Relaxed structures: Ca4Mn3Zn

Hydrostatic pressure was applied to Ca4Mn3Zn. The atoms and the lattice relaxed at each pressure.

Ca4Mn3Zn (Pmm2), spin-polarized, relaxed in PBEsol (VASP):
{"group": "Pmm2", "cell": {"a": 4.005, "b": 4.392, "c": 11.385}, "sites": [["Ca", "1a", 0, 0, 0.9985], ["Ca", "1b", 0, 0.5, 0.2939], ["Ca", "1c", 0.5, 0, 0.499], ["Ca", "1d", 0.5, 0.5, 0.7919], ["Mn", "1a", 0, 0, 0.7038], ["Mn", "1b", 0, 0.5, 0.5866], ["Mn", "1c", 0.5, 0, 0.1994], ["Zn", "1d", 0.5, 0.5, 0.0878]]}

Ca4Mn3Zn (Pmm2), at 1.5 GPa, spin-polarized, relaxed in r2SCAN (VASP):
{"group": "Pmm2", "cell": {"a": 3.947, "b": 4.581, "c": 11.649}, "sites": [["Ca", "1a", 0, 0, 0.9978], ["Ca", "1b", 0, 0.5, 0.2906], ["Ca", "1c", 0.5, 0, 0.4935], ["Ca", "1d", 0.5, 0.5, 0.8004], ["Mn", "1a", 0, 0, 0.71], ["Mn", "1b", 0, 0.5, 0.5825], ["Mn", "1c", 0.5, 0, 0.2013], ["Zn", "1d", 0.5, 0.5, 0.0848]]}

Ca4Mn3Zn (Pmm2), at 1.5 GPa, spin-polarized, relaxed in PBEsol (VASP):
{"group": "Pmm2", "cell": {"a": 3.867, "b": 4.37, "c": 11.294}, "sites": [["Ca", "1a", 0, 0, 0.9965], ["Ca", "1b", 0, 0.5, 0.296], ["Ca", "1c", 0.5, 0, 0.497], ["Ca", "1d", 0.5, 0.5, 0.7936], ["Mn", "1a", 0, 0, 0.7047], ["Mn", "1b", 0, 0.5, 0.5851], ["Mn", "1c", 0.5, 0, 0.2002], ["Zn", "1d", 0.5, 0.5, 0.0878]]}

Ca4Mn3Zn (Pmm2), at 3 GPa, spin-polarized, relaxed in r2SCAN (VASP):
{"group": "Pmm2", "cell": {"a": 3.842, "b": 4.558, "c": 11.509}, "sites": [["Ca", "1a", 0, 0, 0.9963], ["Ca", "1b", 0, 0.5, 0.2924], ["Ca", "1c", 0.5, 0, 0.4928], ["Ca", "1d", 0.5, 0.5, 0.8006], ["Mn", "1a", 0, 0, 0.7095], ["Mn", "1b", 0, 0.5, 0.5821], ["Mn", "1c", 0.5, 0, 0.2027], ["Zn", "1d", 0.5, 0.5, 0.0846]]}

Ca4Mn3Zn (Pmm2), at 3 GPa, spin-polarized, relaxed in PBEsol (VASP):
{"group": "Pmm2", "cell": {"a": 3.767, "b": 4.348, "c": 11.199}, "sites": [["Ca", "1a", 0, 0, 0.9949], ["Ca", "1b", 0, 0.5, 0.2976], ["Ca", "1c", 0.5, 0, 0.4957], ["Ca", "1d", 0.5, 0.5, 0.7948], ["Mn", "1a", 0, 0, 0.7053], ["Mn", "1b", 0, 0.5, 0.5843], ["Mn", "1c", 0.5, 0, 0.2008], ["Zn", "1d", 0.5, 0.5, 0.0874]]}

Ca4Mn3Zn (Pmm2), at 4.5 GPa, spin-polarized, relaxed in r2SCAN (VASP):
{"group": "Pmm2", "cell": {"a": 3.757, "b": 4.525, "c": 11.4}, "sites": [["Ca", "1a", 0, 0, 0.995], ["Ca", "1b", 0, 0.5, 0.2939], ["Ca", "1c", 0.5, 0, 0.4923], ["Ca", "1d", 0.5, 0.5, 0.8008], ["Mn", "1a", 0, 0, 0.7095], ["Mn", "1b", 0, 0.5, 0.5819], ["Mn", "1c", 0.5, 0, 0.2033], ["Zn", "1d", 0.5, 0.5, 0.0842]]}

Ca4Mn3Zn (Pmm2), at 4.5 GPa, spin-polarized, relaxed in PBEsol (VASP):
{"group": "Pmm2", "cell": {"a": 3.681, "b": 4.33, "c": 11.112}, "sites": [["Ca", "1a", 0, 0, 0.9935], ["Ca", "1b", 0, 0.5, 0.2989], ["Ca", "1c", 0.5, 0, 0.4945], ["Ca", "1d", 0.5, 0.5, 0.7958], ["Mn", "1a", 0, 0, 0.7057], ["Mn", "1b", 0, 0.5, 0.5839], ["Mn", "1c", 0.5, 0, 0.2014], ["Zn", "1d", 0.5, 0.5, 0.0871]]}
